Relaxed structures: SnSi4C5

One point defect at a time was put into SnSi4C5: Si-on-C antisite (site 2 of 3); Sn interstitial. The perfect cell has 50 atoms. Its lattice was held, and the atoms relaxed.

A neutral Si-on-C antisite (site 2 of 3) in SnSi4C5 (I-4m2), 50-atom cell, relaxed in PBEsol (GPAW):
{"group": "I-4", "cell": {"a": 7.097, "c": 22.572}, "sites": [["C", "4e", 0, 0, 0.1878], ["C", "4e", 0, 0, 0.4043], ["C", "8g", 0.0888, 0.7025, 0.4999], ["C", "8g", 0.1016, 0.7017, 0.689], ["C", "8g", 0.1026, 0.6931, 0.0975], ["C", "8g", 0.1026, 0.6937, 0.9023], ["C", "8g", 0.1028, 0.7002, 0.311], ["Si", "2a", 0, 0, 0], ["Si", "4f", 0, 0.5, 0.0477], ["Si", "4f", 0, 0.5, 0.6453], ["Si", "8g", 0.0957, 0.1995, 0.3559], ["Si", "8g", 0.0995, 0.1996, 0.1429], ["Si", "8g", 0.1044, 0.197, 0.5478], ["Si", "8g", 0.1133, 0.2278, 0.9458], ["Sn", "2c", 0, 0.5, 0.25], ["Sn", "8g", 0.0996, 0.1994, 0.7503]]}

A neutral Sn interstitial in SnSi4C5 (I-4m2), 50-atom cell, relaxed in PBEsol (GPAW):
51
Lattice="3.1737 6.3474 0 6.3474 -3.1737 0 1.5869 -4.7606 -11.286" pbc="T T T"
C 4.754 -4.767 -11.26
C 7.941 -1.581 -11.261
Si 7.919 -6.326 -10.271
Si 4.732 -3.172 -10.275
Si 7.963 -3.176 -10.275
Si 4.775 -0.022 -10.271
Si 7.934 0 -10.223
C 6.348 -3.174 -9.329
C 6.362 -6.347 -9.177
C 3.122 -3.105 -9.237
C 3.225 -0.069 -9.237
C 6.333 -0.001 -9.177
Si 6.424 -4.658 -8.215
Si 6.27 -1.69 -8.215
Si 9.594 -1.692 -8.216
Si 6.275 1.692 -8.216
Si 3.174 -1.587 -8.081
C 4.762 -4.43 -7.405
C 7.933 -1.919 -7.405
C 4.761 1.587 -7.076
C 7.924 -4.705 -7.045
C 4.77 -1.643 -7.045
Sn 7.933 -0.001 -6.848
Sn 4.858 -0.022 -5.677
Sn 4.664 3.195 -5.677
Sn 4.739 -3.271 -5.61
Sn 7.956 -3.077 -5.609
Sn 7.934 0.005 -4.438
C 6.348 -3.173 -4.21
C 3.23 0.01 -4.241
C 6.291 3.164 -4.241
C 6.016 0.001 -3.881
C 3.505 3.172 -3.881
Si 3.174 -1.587 -3.205
Si 6.243 -1.659 -3.07
Si 3.276 1.51 -3.071
Si 6.244 1.665 -3.071
Si 9.627 1.66 -3.07
C 1.588 1.572 -2.108
C 7.934 1.601 -2.109
C 4.692 -1.638 -2.049
C 1.656 -1.535 -2.049
C 4.76 1.587 -1.957
Si 7.934 0 -1.063
Si 1.609 0.015 -1.014
Si 4.759 -0.029 -1.011
Si 4.762 3.202 -1.011
Si 7.913 3.159 -1.015
C 0 0 0
C 6.353 -0.006 -0.026
C 3.168 3.18 -0.025
